Relaxed structures: RuO2

In RuO2, one Ru atom in 8 was replaced by Ca or Sc. All runs used one cell of 24 atoms, in which the atoms and the lattice relaxed.

Ca substituting for Ru in RuO2 (Pa-3), 1 in 8, relaxed in r2SCAN:
{"group": "R-3", "cell": {"a": 7.019, "c": 16.651}, "sites": [["Ca", "3a", 0, 0, 0], ["O", "6c", 0, 0, 0.1692], ["O", "6c", 0, 0, 0.3275], ["O", "18f", 0.0208, 0.2622, 0.441], ["O", "18f", 0.0313, 0.4071, 0.6034], ["Ru", "3b", 0, 0, 0.5], ["Ru", "9d", 0, 0.5, 0.5], ["Ru", "9e", 0, 0.5, 0]]}

Ca substituting for Ru in RuO2 (Pa-3), 1 in 8, relaxed in PBEsol:
{"group": "R-3", "cell": {"a": 6.977, "c": 16.63}, "sites": [["Ca", "3a", 0, 0, 0], ["O", "6c", 0, 0, 0.1698], ["O", "6c", 0, 0, 0.3272], ["O", "18f", 0.0208, 0.2617, 0.4411], ["O", "18f", 0.0322, 0.4076, 0.6033], ["Ru", "3b", 0, 0, 0.5], ["Ru", "9d", 0, 0.5, 0.5], ["Ru", "9e", 0, 0.5, 0]]}

Ca substituting for Ru in RuO2 (Pa-3), 1 in 8, relaxed in r2SCAN+D3(BJ)-ATM:
{"group": "R-3", "cell": {"a": 7.006, "c": 16.628}, "sites": [["Ca", "3a", 0, 0, 0], ["O", "6c", 0, 0, 0.1693], ["O", "6c", 0, 0, 0.3273], ["O", "18f", 0.0207, 0.2621, 0.441], ["O", "18f", 0.0317, 0.4072, 0.6034], ["Ru", "3b", 0, 0, 0.5], ["Ru", "9d", 0, 0.5, 0.5], ["Ru", "9e", 0, 0.5, 0]]}

Ca substituting for Ru in RuO2 (Pa-3), 1 in 8, relaxed in HSE06:
{"group": "R-3", "cell": {"a": 6.98, "c": 16.521}, "sites": [["Ca", "3a", 0, 0, 0], ["O", "6c", 0, 0, 0.1698], ["O", "6c", 0, 0, 0.3263], ["O", "18f", 0.021, 0.2617, 0.4403], ["O", "18f", 0.0311, 0.4066, 0.603], ["Ru", "3b", 0, 0, 0.5], ["Ru", "9d", 0, 0.5, 0.5], ["Ru", "9e", 0, 0.5, 0]]}

Sc substituting for Ru in RuO2 (Pa-3), 1 in 8, relaxed in r2SCAN:
{"group": "R-3", "cell": {"a": 6.938, "c": 16.659}, "sites": [["O", "6c", 0, 0, 0.1713], ["O", "6c", 0, 0, 0.3259], ["O", "18f", 0.0275, 0.2649, 0.4414], ["O", "18f", 0.0371, 0.2835, 0.94], ["Ru", "3b", 0, 0, 0.5], ["Ru", "9d", 0, 0.5, 0.5], ["Ru", "9e", 0, 0.5, 0], ["Sc", "3a", 0, 0, 0]]}

Sc substituting for Ru in RuO2 (Pa-3), 1 in 8, relaxed in PBEsol:
{"group": "R-3", "cell": {"a": 6.903, "c": 16.614}, "sites": [["O", "6c", 0, 0, 0.1718], ["O", "6c", 0, 0, 0.3258], ["O", "18f", 0.0273, 0.2645, 0.4414], ["O", "18f", 0.037, 0.2832, 0.9399], ["Ru", "3b", 0, 0, 0.5], ["Ru", "9d", 0, 0.5, 0.5], ["Ru", "9e", 0, 0.5, 0], ["Sc", "3a", 0, 0, 0]]}

Sc substituting for Ru in RuO2 (Pa-3), 1 in 8, relaxed in r2SCAN+D3(BJ)-ATM:
{"group": "R-3", "cell": {"a": 6.926, "c": 16.635}, "sites": [["O", "6c", 0, 0, 0.1715], ["O", "6c", 0, 0, 0.3258], ["O", "18f", 0.0274, 0.2648, 0.4414], ["O", "18f", 0.0368, 0.2832, 0.94], ["Ru", "3b", 0, 0, 0.5], ["Ru", "9d", 0, 0.5, 0.5], ["Ru", "9e", 0, 0.5, 0], ["Sc", "3a", 0, 0, 0]]}

Sc substituting for Ru in RuO2 (Pa-3), 1 in 8, relaxed in HSE06:
{"group": "R-3", "cell": {"a": 6.896, "c": 16.536}, "sites": [["O", "6c", 0, 0, 0.1717], ["O", "6c", 0, 0, 0.3254], ["O", "18f", 0.0262, 0.2641, 0.4412], ["O", "18f", 0.0354, 0.2835, 0.9396], ["Ru", "3b", 0, 0, 0.5], ["Ru", "9d", 0, 0.5, 0.5], ["Ru", "9e", 0, 0.5, 0], ["Sc", "3a", 0, 0, 0]]}
